Relaxed structures: FeNiTe2

Biaxial strain was applied to FeNiTe2 in the (10-10) plane. Positive strain is tensile. The atoms and the rest of the lattice relaxed, so that the only stress is the imposed one.

FeNiTe2 (P-3m1), -1.5% biaxial strain in the (10-10) plane, relaxed in PBEsol (GPAW):
{"group": "C2/m", "cell": {"a": 6.831, "b": 3.833, "c": 5.135, "beta": 90.13}, "sites": [["Fe", "2c", 0, 0, 0.5], ["Ni", "2a", 0, 0, 0], ["Te", "4i", 0.1686, 0.5, 0.262]]}

FeNiTe2 (P-3m1), -3% biaxial strain in the (10-10) plane, relaxed in PBEsol (GPAW):
{"group": "C2/m", "cell": {"a": 6.928, "b": 3.774, "c": 5.057, "beta": 90.29}, "sites": [["Fe", "2c", 0, 0, 0.5], ["Ni", "2a", 0, 0, 0], ["Te", "4i", 0.1706, 0.5, 0.2616]]}

FeNiTe2 (P-3m1), -4.5% biaxial strain in the (10-10) plane, relaxed in PBEsol (GPAW):
{"group": "C2/m", "cell": {"a": 7.03, "b": 3.716, "c": 4.978, "beta": 90.46}, "sites": [["Fe", "2c", 0, 0, 0.5], ["Ni", "2a", 0, 0, 0], ["Te", "4i", 0.1726, 0.5, 0.2612]]}

FeNiTe2 (P-3m1), -4.5% biaxial strain in the (10-10) plane, other dimensions held, relaxed in PBEsol (GPAW):
{"group": "C2/m", "cell": {"a": 6.74, "b": 3.716, "c": 4.978, "beta": 90.0}, "sites": [["Fe", "2c", 0, 0, 0.5], ["Ni", "2a", 0, 0, 0], ["Te", "4i", 0.1707, 0.5, 0.2605]]}
